Relaxed structures: Ni2SiO4

In Ni2SiO4, one Si atom in 8 was replaced by Na, Rh or Re. All runs used one cell of 56 atoms, in which the atoms and the lattice relaxed.

Na substituting for Si in Ni2SiO4 (Fd-3m), 1 in 8, spin-polarized, relaxed in r2SCAN:
{"group": "P-43m", "cell": {"a": 8.092}, "sites": [["Na", "1a", 0, 0, 0], ["Ni", "4e", 0.3763, 0.3763, 0.3763], ["Ni", "12i", 0.1292, 0.1292, 0.3803], ["O", "4e", 0.1517, 0.1517, 0.1517], ["O", "4e", 0.3665, 0.3665, 0.6335], ["O", "12i", 0.1209, 0.3841, 0.3841], ["O", "12i", 0.1286, 0.1286, 0.6338], ["Si", "3c", 0, 0.5, 0.5], ["Si", "4e", 0.2475, 0.2475, 0.7525]]}

Na substituting for Si in Ni2SiO4 (Fd-3m), 1 in 8, spin-polarized, relaxed in PBEsol:
{"group": "P-43m", "cell": {"a": 8.068}, "sites": [["Na", "1a", 0, 0, 0], ["Ni", "4e", 0.3768, 0.3768, 0.3768], ["Ni", "12i", 0.1289, 0.1289, 0.3795], ["O", "4e", 0.152, 0.152, 0.152], ["O", "4e", 0.367, 0.367, 0.633], ["O", "12i", 0.1223, 0.3833, 0.3833], ["O", "12i", 0.1273, 0.1273, 0.6335], ["Si", "3c", 0, 0.5, 0.5], ["Si", "4e", 0.2471, 0.2471, 0.7529]]}

Na substituting for Si in Ni2SiO4 (Fd-3m), 1 in 8, spin-polarized, relaxed in r2SCAN+rVV10:
{"group": "P-43m", "cell": {"a": 8.07}, "sites": [["Na", "1a", 0, 0, 0], ["Ni", "4e", 0.3763, 0.3763, 0.3763], ["Ni", "12i", 0.129, 0.129, 0.3803], ["O", "4e", 0.1512, 0.1512, 0.1512], ["O", "4e", 0.3666, 0.3666, 0.6334], ["O", "12i", 0.1211, 0.3839, 0.3839], ["O", "12i", 0.1284, 0.1284, 0.6336], ["Si", "3c", 0, 0.5, 0.5], ["Si", "4e", 0.2474, 0.2474, 0.7526]]}

Re substituting for Si in Ni2SiO4 (Fd-3m), 1 in 8, spin-polarized, relaxed in r2SCAN (doubtful):
{"group": "P-43m", "cell": {"a": 8.092}, "sites": [["Ni", "4e", 0.3757, 0.3757, 0.3757], ["Ni", "12i", 0.1277, 0.1277, 0.3809], ["O", "4e", 0.1337, 0.1337, 0.1337], ["O", "4e", 0.368, 0.368, 0.632], ["O", "12i", 0.1197, 0.3827, 0.3827], ["O", "12i", 0.1299, 0.1299, 0.6349], ["Re", "1a", 0, 0, 0], ["Si", "3c", 0, 0.5, 0.5], ["Si", "4e", 0.2494, 0.2494, 0.7506]]}

Re substituting for Si in Ni2SiO4 (Fd-3m), 1 in 8, spin-polarized, relaxed in PBEsol (doubtful):
{"group": "P-43m", "cell": {"a": 8.063}, "sites": [["Ni", "4e", 0.3758, 0.3758, 0.3758], ["Ni", "12i", 0.1274, 0.1274, 0.3803], ["O", "4e", 0.1317, 0.1317, 0.1317], ["O", "4e", 0.3687, 0.3687, 0.6313], ["O", "12i", 0.1205, 0.3815, 0.3815], ["O", "12i", 0.1285, 0.1285, 0.6347], ["Re", "1a", 0, 0, 0], ["Si", "3c", 0, 0.5, 0.5], ["Si", "4e", 0.2494, 0.2494, 0.7506]]}

Re substituting for Si in Ni2SiO4 (Fd-3m), 1 in 8, spin-polarized, relaxed in r2SCAN+rVV10 (doubtful):
{"group": "P-43m", "cell": {"a": 8.071}, "sites": [["Ni", "4e", 0.3757, 0.3757, 0.3757], ["Ni", "12i", 0.1276, 0.1276, 0.3809], ["O", "4e", 0.1339, 0.1339, 0.1339], ["O", "4e", 0.3681, 0.3681, 0.6319], ["O", "12i", 0.1199, 0.3825, 0.3825], ["O", "12i", 0.1296, 0.1296, 0.6348], ["Re", "1a", 0, 0, 0], ["Si", "3c", 0, 0.5, 0.5], ["Si", "4e", 0.2494, 0.2494, 0.7506]]}
